Sc4InGaN6 (C2/m)

This crystal was built from Sc2InN3 (P-3m1; itself made from ScN by substitution) by replacing 50% of the In by Ga in an ordered pattern.

Method
PBE: plane-wave DFT (VASP), gave the structure
PET-OMat-S+D3(BJ): machine-learned potential, relaxed for itself
r2SCAN: meta-GGA DFT (VASP), at the PBE geometry

Computing times, on virtual CPUs of a shared server
Method | k-points | One run
PBE (VASP) | 8×5×8 | 3.2 min on 4 CPUs
r2SCAN (VASP) | 8×5×8 | 3.8 min on 8 CPUs
PET-OMat-S+D3(BJ) | n/a | under 1 s on 1 CPU
One run is the wall time to compute the 12-atom cell from scratch, at fixed geometry with those k-points, plus any analysis of its bands, orbitals and charges, which differs between methods.

Structure
Monoclinic, C2/m (No. 12), with a = 16.432 Å, b = 3.210 Å, c = 5.567 Å, β = 109.8°
N 4i (0.4186, 0, 0.075), 4i (0.0858, 0, 0.409), 4i (0.2513, 0, 0.247)
Sc 4i (0.1658, 0, 0.834), 4i (0.6651, 0, 0.331)
Ga 2a (0, 0, 0)
In 2d (0, 1/2, 1/2)

Sc has 6 N at 2.20 to 2.29 Å; In has 6 N at 2.29 to 2.30 Å; Ga has 6 N at 2.22 to 2.24 Å.

Properties
Band gap (eV): PBE gives 0.99, r2SCAN gives 1.39
Formation energy (eV/atom): PBE gives −1.183, PET-OMat-S+D3(BJ) gives −1.397
Volume per atom (Å³): PBE gives 11.51, PET-OMat-S+D3(BJ) gives 11.21
Bulk modulus (GPa): PET-OMat-S+D3(BJ) gives 201
Harmonic-mean electron mass (m_e): PBE gives 0.496

In PBE the gap is indirect; the valence edge is mainly N p; the conduction edge is mainly Sc d.

Stability
At 0 K, PET-OMat-S+D3(BJ) finds no imaginary vibration in a supercell of 24 atoms.